Relaxed structures: C7H3F2As

Hydrostatic pressure was applied to C7H3F2As. The atoms and the lattice relaxed at each pressure.

C7H3F2As (P21/m), relaxed in HSE06+D3 (VASP):
{"group": "P2_1/m", "cell": {"a": 3.971, "b": 7.629, "c": 11.96, "beta": 90.38}, "sites": [["As", "2e", 0.0978, 0.75, 0.4614], ["C", "2e", 0.2612, 0.25, 0.0944], ["C", "2e", 0.2699, 0.75, 0.5877], ["C", "2e", 0.42, 0.75, 0.6952], ["C", "4f", 0.3442, 0.0961, 0.1488], ["C", "4f", 0.4989, 0.5912, 0.7483], ["F", "4f", 0.2653, 0.557, 0.0991], ["H", "2e", 0.1369, 0.25, 0.0138], ["H", "4f", 0.4397, 0.0328, 0.7091]]}

C7H3F2As (P21/m), relaxed in vdW-DF2 (SIESTA):
{"group": "P2_1/m", "cell": {"a": 3.965, "b": 7.669, "c": 11.391, "beta": 91.77}, "sites": [["As", "2e", 0.0764, 0.75, 0.5574], ["C", "2e", 0.2373, 0.75, 0.4204], ["C", "2e", 0.2538, 0.25, 0.9136], ["C", "2e", 0.3934, 0.75, 0.307], ["C", "4f", 0.3462, 0.0932, 0.8558], ["C", "4f", 0.4801, 0.5873, 0.2509], ["F", "4f", 0.2569, 0.5662, 0.9067], ["H", "2e", 0.1188, 0.25, 0.9973], ["H", "4f", 0.4167, 0.0403, 0.2907]]}

C7H3F2As (P21/m), at 2 GPa, relaxed in HSE06+D3 (VASP):
{"group": "P2_1/m", "cell": {"a": 3.692, "b": 7.369, "c": 11.262, "beta": 92.03}, "sites": [["As", "2e", 0.0729, 0.75, 0.5584], ["C", "2e", 0.2446, 0.75, 0.4249], ["C", "2e", 0.26, 0.25, 0.9064], ["C", "2e", 0.399, 0.75, 0.3125], ["C", "4f", 0.3483, 0.0913, 0.8495], ["C", "4f", 0.483, 0.5861, 0.2571], ["F", "4f", 0.2604, 0.5673, 0.9002], ["H", "2e", 0.1265, 0.25, 0.9899], ["H", "4f", 0.4184, 0.0422, 0.2974]]}

C7H3F2As (P21/m), at 2 GPa, relaxed in rVV10 (our DFT code):
{"group": "P2_1/m", "cell": {"a": 3.649, "b": 7.371, "c": 11.171, "beta": 92.76}, "sites": [["As", "2e", 0.067, 0.75, 0.5637], ["C", "2e", 0.2364, 0.75, 0.4266], ["C", "2e", 0.2588, 0.25, 0.9079], ["C", "2e", 0.3922, 0.75, 0.3137], ["C", "4f", 0.3489, 0.0903, 0.8502], ["C", "4f", 0.4786, 0.5847, 0.2573], ["F", "4f", 0.2577, 0.5706, 0.9015], ["H", "2e", 0.125, 0.25, 0.9924], ["H", "4f", 0.413, 0.0445, 0.2977]]}

C7H3F2As (P21/m), at 2 GPa, relaxed in vdW-DF2 (SIESTA):
{"group": "P2_1/m", "cell": {"a": 3.755, "b": 7.486, "c": 11.173, "beta": 93.29}, "sites": [["As", "2e", 0.0692, 0.75, 0.5662], ["C", "2e", 0.2243, 0.75, 0.426], ["C", "2e", 0.257, 0.25, 0.9124], ["C", "2e", 0.3823, 0.75, 0.3112], ["C", "4f", 0.3501, 0.09, 0.8536], ["C", "4f", 0.4714, 0.5838, 0.2544], ["F", "4f", 0.2549, 0.5731, 0.9042], ["H", "2e", 0.122, 0.25, 0.9978], ["H", "4f", 0.4051, 0.0467, 0.2941]]}

C7H3F2As (P21/m), at 4 GPa, relaxed in r2SCAN+D3(BJ) (our DFT code):
{"group": "P2_1/m", "cell": {"a": 3.525, "b": 7.222, "c": 10.951, "beta": 93.97}, "sites": [["As", "2e", 0.0644, 0.75, 0.5657], ["C", "2e", 0.2298, 0.75, 0.4279], ["C", "2e", 0.2594, 0.25, 0.9083], ["C", "2e", 0.3864, 0.75, 0.3141], ["C", "4f", 0.3506, 0.0883, 0.8504], ["C", "4f", 0.474, 0.5826, 0.2576], ["F", "4f", 0.2561, 0.5729, 0.901], ["H", "2e", 0.1223, 0.25, 0.9929], ["H", "4f", 0.4048, 0.0482, 0.2978]]}

C7H3F2As (P21/m), at 4 GPa, relaxed in vdW-DF2 (SIESTA):
{"group": "P2_1/m", "cell": {"a": 3.689, "b": 7.41, "c": 10.81, "beta": 94.76}, "sites": [["As", "2e", 0.0633, 0.75, 0.5757], ["C", "2e", 0.2103, 0.75, 0.4309], ["C", "2e", 0.2539, 0.25, 0.9119], ["C", "2e", 0.3723, 0.75, 0.3143], ["C", "4f", 0.3505, 0.0889, 0.8522], ["C", "4f", 0.4642, 0.5826, 0.2566], ["F", "4f", 0.2471, 0.5757, 0.902], ["H", "2e", 0.1106, 0.25, 0.9975], ["H", "4f", 0.3927, 0.0489, 0.2961]]}
